Trigonal Ge3Hf2SnO9 from first principles

This crystal was derived from Pb3Hf2SnO9 (P3m1; itself made from Pb3Zr2TiO9 by substitution) by replacing Pb by Ge.

Method
PBEsol: plane-wave DFT (VASP), gave the structure
HSE06@PBE: hybrid DFT (GPAW), at the PBEsol geometry
MACE-MPA-0: machine-learned potential, relaxed for itself
r2SCAN: meta-GGA DFT (VASP), at the PBEsol geometry

Computing times, on virtual CPUs of a shared server
Method | k-points | One run
PBEsol (VASP) | 5×5×4 | not given
r2SCAN (VASP) | 5×5×4 | not given
HSE06@PBE (GPAW) | 3×3×2 | 3.6 min on 4 CPUs
MACE-MPA-0 | n/a | under 1 s on 1 CPU
One run is the wall time to compute the 15-atom cell from scratch, at fixed geometry with those k-points, plus any analysis of its bands, orbitals and charges, which differs between methods.

Structure
The crystal is trigonal, P3m1 (No. 156), with a = 5.731 Å, c = 7.266 Å. Its sites are O 3d (0.5164, 0.0328, 0.468), 3d (0.3024, 0.1512, 0.802), 3d (0.1828, 0.3656, 0.134); Sn 1b (1/3, 2/3, 0.347); Hf 1c (2/3, 1/3, 0.684), 1a (0, 0, 0.016); Ge 1b (1/3, 2/3, 0.951), 1c (2/3, 1/3, 0.285), 1a (0, 0, 0.620). Hf has 6 O at 2.00 to 2.17 Å; Sn has 6 O at 2.02 to 2.15 Å; Ge has 3 O at 1.99 to 2.00 Å.

Stability
At 0 K, MACE-MPA-0 finds no imaginary vibration in a supercell of 60 atoms.

Properties
Band gap (eV): PBEsol gives 2.64, HSE06@PBE gives 4.08, r2SCAN gives 3.24
Formation energy (eV/atom): PBEsol gives −2.203, MACE-MPA-0 gives −2.265
Volume per atom (Å³): PBEsol gives 13.78, MACE-MPA-0 gives 14.42
Bulk modulus (GPa): MACE-MPA-0 gives 108
Harmonic-mean electron mass (m_e): PBEsol gives 0.646

In PBEsol the gap is indirect; the valence edge is mainly O p and Ge s; the conduction edge is mainly Sn s and Hf d.